Relaxed structures: FeAl

In FeAl, one Al atom in 16 was replaced by Ti, Cr or Ru. All runs used one cell of 32 atoms, in which the atoms and the lattice relaxed.

FeAl (Pm-3m), spin-polarized, relaxed in r2SCAN-L (VASP):
{"group": "Pm-3m", "cell": {"a": 2.853}, "sites": [["Al", "1b", 0.5, 0.5, 0.5], ["Fe", "1a", 0, 0, 0]]}

Ti substituting for Al in FeAl (Pm-3m), 1 in 16, spin-polarized, relaxed in PBEsol (our DFT code):
{"group": "Fm-3m", "cell": {"a": 11.4}, "sites": [["Al", "4a", 0, 0, 0], ["Al", "8c", 0.25, 0.25, 0.25], ["Al", "24d", 0, 0.25, 0.25], ["Al", "24e", 0, 0, 0.2516], ["Fe", "32f", 0.1244, 0.1244, 0.1244], ["Fe", "32f", 0.1262, 0.1262, 0.3738], ["Ti", "4b", 0, 0, 0.5]]}

Ti substituting for Al in FeAl (Pm-3m), 1 in 16, spin-polarized, relaxed in r2SCAN (our DFT code) (doubtful):
{"group": "Fm-3m", "cell": {"a": 11.559}, "sites": [["Al", "4a", 0, 0, 0], ["Al", "8c", 0.25, 0.25, 0.25], ["Al", "24d", 0, 0.25, 0.25], ["Al", "24e", 0, 0, 0.2613], ["Fe", "32f", 0.1219, 0.1219, 0.1219], ["Fe", "32f", 0.1276, 0.1276, 0.3724], ["Ti", "4b", 0, 0, 0.5]]}

Cr substituting for Al in FeAl (Pm-3m), 1 in 16, spin-polarized, relaxed in PBEsol (our DFT code):
{"group": "Fm-3m", "cell": {"a": 11.348}, "sites": [["Al", "4a", 0, 0, 0], ["Al", "8c", 0.25, 0.25, 0.25], ["Al", "24d", 0, 0.25, 0.25], ["Al", "24e", 0, 0, 0.249], ["Cr", "4b", 0, 0, 0.5], ["Fe", "32f", 0.1224, 0.1224, 0.3776], ["Fe", "32f", 0.1253, 0.1253, 0.1253]]}

Cr substituting for Al in FeAl (Pm-3m), 1 in 16, spin-polarized, relaxed in r2SCAN (our DFT code) (doubtful):
{"group": "Fm-3m", "cell": {"a": 11.518}, "sites": [["Al", "4a", 0, 0, 0], ["Al", "8c", 0.25, 0.25, 0.25], ["Al", "24d", 0, 0.25, 0.25], ["Al", "24e", 0, 0, 0.2365], ["Cr", "4b", 0, 0, 0.5], ["Fe", "32f", 0.1195, 0.1195, 0.3805], ["Fe", "32f", 0.128, 0.128, 0.128]]}

Ru substituting for Al in FeAl (Pm-3m), 1 in 16, spin-polarized, relaxed in PBEsol (our DFT code):
{"group": "Fm-3m", "cell": {"a": 11.386}, "sites": [["Al", "4a", 0, 0, 0], ["Al", "8c", 0.25, 0.25, 0.25], ["Al", "24d", 0, 0.25, 0.25], ["Al", "24e", 0, 0, 0.2502], ["Fe", "32f", 0.125, 0.125, 0.375], ["Fe", "32f", 0.1251, 0.1251, 0.1251], ["Ru", "4b", 0, 0, 0.5]]}

Ru substituting for Al in FeAl (Pm-3m), 1 in 16, spin-polarized, relaxed in r2SCAN (our DFT code) (doubtful):
{"group": "Fm-3m", "cell": {"a": 11.585}, "sites": [["Al", "4a", 0, 0, 0], ["Al", "8c", 0.25, 0.25, 0.25], ["Al", "24d", 0, 0.25, 0.25], ["Al", "24e", 0, 0, 0.2371], ["Fe", "32f", 0.1229, 0.1229, 0.3771], ["Fe", "32f", 0.1278, 0.1278, 0.1278], ["Ru", "4b", 0, 0, 0.5]]}
